Relaxed structures: La5Si2Sb

In La5Si2Sb, one Si atom in 8 was replaced by Ga or Ge. All runs used one cell of 32 atoms, in which the atoms and the lattice relaxed.

La5Si2Sb (Fmmm), relaxed in PBEsol:
{"group": "Fmmm", "cell": {"a": 11.331, "b": 11.348, "c": 14.085}, "sites": [["La", "8e", 0.25, 0.25, 0], ["La", "16m", 0, 0.1741, 0.1423], ["La", "16n", 0.174, 0, 0.3576], ["Sb", "8f", 0.25, 0.25, 0.25], ["Si", "8g", 0.116, 0, 0], ["Si", "8h", 0, 0.1169, 0.5]]}

La5Si2Sb (Fmmm), relaxed in HSE06:
{"group": "Fmmm", "cell": {"a": 11.5, "b": 11.502, "c": 14.416}, "sites": [["La", "8e", 0.25, 0.25, 0], ["La", "16m", 0, 0.1718, 0.3598], ["La", "16n", 0.1722, 0, 0.14], ["Sb", "8f", 0.25, 0.25, 0.25], ["Si", "8g", 0.1223, 0, 0.5], ["Si", "8h", 0, 0.1228, 0]]}

Ga substituting for Si in La5Si2Sb (Fmmm), 1 in 8, relaxed in PBEsol:
{"group": "Cmm2", "cell": {"a": 11.403, "b": 13.979, "c": 11.383}, "sites": [["Ga", "2b", 0, 0.5, 0.1306], ["La", "4d", 0.2466, 0, 0.9991], ["La", "4d", 0.2492, 0, 0.5004], ["La", "4e", 0, 0.1435, 0.4239], ["La", "4e", 0, 0.1447, 0.078], ["La", "4e", 0, 0.354, 0.9178], ["La", "4e", 0, 0.3562, 0.5775], ["La", "8f", 0.174, 0.1416, 0.7502], ["La", "8f", 0.1766, 0.3567, 0.2513], ["Sb", "4c", 0.25, 0.25, 0.5013], ["Sb", "4c", 0.25, 0.25, 0.9997], ["Si", "2a", 0, 0, 0.6325], ["Si", "2a", 0, 0, 0.8675], ["Si", "2b", 0, 0.5, 0.3692], ["Si", "4d", 0.1156, 0, 0.25], ["Si", "4d", 0.1168, 0.5, 0.7496]]}

Ga substituting for Si in La5Si2Sb (Fmmm), 1 in 8, relaxed in HSE06 (doubtful: this method may have relaxed the cell to another structure than the given one):
{"group": "Cmm2", "cell": {"a": 11.729, "b": 14.023, "c": 11.704}, "sites": [["Ga", "2b", 0, 0.5, 0.1305], ["La", "4d", 0.2457, 0, 0.9977], ["La", "4d", 0.2467, 0, 0.5016], ["La", "4e", 0, 0.1498, 0.4158], ["La", "4e", 0, 0.1513, 0.0848], ["La", "4e", 0, 0.3704, 0.9038], ["La", "4e", 0, 0.3705, 0.5922], ["La", "8f", 0.1459, 0.1417, 0.7499], ["La", "8f", 0.18, 0.359, 0.2517], ["Sb", "4c", 0.25, 0.25, 0.5029], ["Sb", "4c", 0.25, 0.25, 0.9983], ["Si", "2a", 0, 0, 0.599], ["Si", "2a", 0, 0, 0.9012], ["Si", "2b", 0, 0.5, 0.3712], ["Si", "4d", 0.1138, 0, 0.2494], ["Si", "4d", 0.1579, 0.5, 0.7494]]}

Ge substituting for Si in La5Si2Sb (Fmmm), 1 in 8, relaxed in PBEsol:
{"group": "Cmm2", "cell": {"a": 11.358, "b": 14.068, "c": 11.354}, "sites": [["Ge", "2b", 0, 0.5, 0.1286], ["La", "4d", 0.2477, 0, 0.9989], ["La", "4d", 0.2496, 0, 0.5003], ["La", "4e", 0, 0.1423, 0.4236], ["La", "4e", 0, 0.1425, 0.0772], ["La", "4e", 0, 0.3555, 0.9206], ["La", "4e", 0, 0.3566, 0.5774], ["La", "8f", 0.1737, 0.3578, 0.2507], ["La", "8f", 0.1746, 0.1421, 0.7499], ["Sb", "4c", 0.25, 0.25, 0.0005], ["Sb", "4c", 0.25, 0.25, 0.4999], ["Si", "2a", 0, 0, 0.6343], ["Si", "2a", 0, 0, 0.8659], ["Si", "2b", 0, 0.5, 0.3717], ["Si", "4d", 0.1166, 0.5, 0.7501], ["Si", "4d", 0.1174, 0, 0.2502]]}

Ge substituting for Si in La5Si2Sb (Fmmm), 1 in 8, relaxed in HSE06 (doubtful: this method may have relaxed the cell to another structure than the given one):
{"group": "Cmm2", "cell": {"a": 11.743, "b": 14.107, "c": 11.739}, "sites": [["Ge", "2b", 0, 0.5, 0.1067], ["La", "4d", 0.2479, 0, 0.9994], ["La", "4d", 0.2493, 0, 0.4999], ["La", "4e", 0, 0.1406, 0.4081], ["La", "4e", 0, 0.1408, 0.0921], ["La", "4e", 0, 0.3645, 0.9025], ["La", "4e", 0, 0.3647, 0.5957], ["La", "8f", 0.1524, 0.139, 0.7496], ["La", "8f", 0.1609, 0.3613, 0.2511], ["Sb", "4c", 0.25, 0.25, 0.5002], ["Sb", "4c", 0.25, 0.25, 0], ["Si", "2a", 0, 0, 0.6012], ["Si", "2a", 0, 0, 0.8988], ["Si", "2b", 0, 0.5, 0.3945], ["Si", "4d", 0.143, 0, 0.2499], ["Si", "4d", 0.1523, 0.5, 0.7501]]}
